Relaxed structures: Ca2Ti2MnO8

Biaxial strain was applied to Ca2Ti2MnO8 in the (001) plane. Positive strain is tensile. Indices refer to the conventional cell of the ordered crystal (C2/m). The atoms and the rest of the lattice relaxed, so that the only stress is the imposed one.

Ca2Ti2MnO8 (C2/m), -1% biaxial strain in the (001) plane, spin-polarized, relaxed in PBEsol:
{"group": "C2/m", "cell": {"a": 10.916, "b": 5.966, "c": 4.955, "beta": 109.69}, "sites": [["Ca", "4i", 0.2251, 0.5, 0.6619], ["Mn", "2c", 0, 0, 0.5], ["O", "4i", 0.0989, 0, 0.8971], ["O", "4i", 0.1097, 0.5, 0.968], ["O", "8j", 0.1027, 0.2166, 0.3981], ["Ti", "4g", 0, 0.2636, 0]]}

Ca2Ti2MnO8 (C2/m), +1% biaxial strain in the (001) plane, spin-polarized, relaxed in PBEsol:
{"group": "C2/m", "cell": {"a": 11.136, "b": 6.087, "c": 4.89, "beta": 110.76}, "sites": [["Ca", "4i", 0.2253, 0.5, 0.6591], ["Mn", "2c", 0, 0, 0.5], ["O", "4i", 0.0975, 0, 0.9029], ["O", "4i", 0.1072, 0.5, 0.9672], ["O", "8j", 0.1029, 0.2136, 0.404], ["Ti", "4g", 0, 0.2656, 0]]}

Ca2Ti2MnO8 (C2/m), +2% biaxial strain in the (001) plane, spin-polarized, relaxed in PBEsol:
{"group": "C2/m", "cell": {"a": 11.247, "b": 6.147, "c": 4.86, "beta": 111.33}, "sites": [["Ca", "4i", 0.2252, 0.5, 0.6573], ["Mn", "2c", 0, 0, 0.5], ["O", "4i", 0.0969, 0, 0.9059], ["O", "4i", 0.1062, 0.5, 0.968], ["O", "8j", 0.1029, 0.2123, 0.4071], ["Ti", "4g", 0, 0.2666, 0]]}

Ca2Ti2MnO8 (C2/m), +2% biaxial strain in the (001) plane, other dimensions held, spin-polarized, relaxed in PBEsol:
{"group": "C2/m", "cell": {"a": 11.247, "b": 6.147, "c": 4.933, "beta": 110.59}, "sites": [["Ca", "4i", 0.2252, 0.5, 0.6594], ["Mn", "2c", 0, 0, 0.5], ["O", "4i", 0.0963, 0, 0.9011], ["O", "4i", 0.1052, 0.5, 0.9639], ["O", "8j", 0.1021, 0.2129, 0.4012], ["Ti", "4g", 0, 0.2658, 0]]}
